Computed properties of WMoPt2 (Pm)

The starting structure is that of MoPt (Amm2), with 1/2 of the Mo replaced by W in one ordered arrangement.

r2SCAN: meta-GGA DFT (VASP), gave the structure
PET-MAD-S 1.6: machine-learned potential, relaxed for itself

Computing times, on virtual CPUs of a shared server
Method | k-points | One run
r2SCAN (VASP) | 8×9×8 | not given
r2SCAN (GPAW) | 8×9×8 | 8.8 min on 8 CPUs
revTPSS (VASP) | 8×9×8 | not given
PET-MAD-S 1.6 | n/a | under 1 s on 1 CPU
One run is the wall time to compute the 8-atom cell from scratch, at fixed geometry with those k-points, plus any analysis of its bands, orbitals and charges, which differs between methods.

The density of states is a broadened average over interpolated bands, and can be 20% or more from the value at the Fermi level itself.

The crystal is monoclinic (Pm). Its primitive cell in extended XYZ format, in Å:
8
Lattice="5.6073 0 -0.005 0 -4.4878 0 -2.7665 0 -4.875" pbc="T T T"
Mo 2.819 -2.244 -1.634
Mo 2.769 0 -3.221
W 0.031 0 -3.25
W 1.41 0 -0.871
Pt 4.232 0 -0.805
Pt 0.018 -2.244 -1.607
Pt 1.449 -2.244 -4.07
Pt -1.362 -2.244 -4.06

Property | Method and value
Formation energy (eV/atom) | r2SCAN gives −0.176, PET-MAD-S 1.6 gives −0.201
Volume per atom (Å³) | r2SCAN gives 15.34, PET-MAD-S 1.6 gives 15.29
Bulk modulus (GPa) | PET-MAD-S 1.6 gives 273
Density of states at E_F (states/eV per atom) | r2SCAN gives 0.71

It has no band gap in r2SCAN, and the states at the Fermi level are mainly Pt d, Mo d and W d. The force field EAM has no result, as it relaxes the parent to another structure.

At 0 K, PET-MAD-S 1.6 finds no imaginary vibration in a supercell of 64 atoms.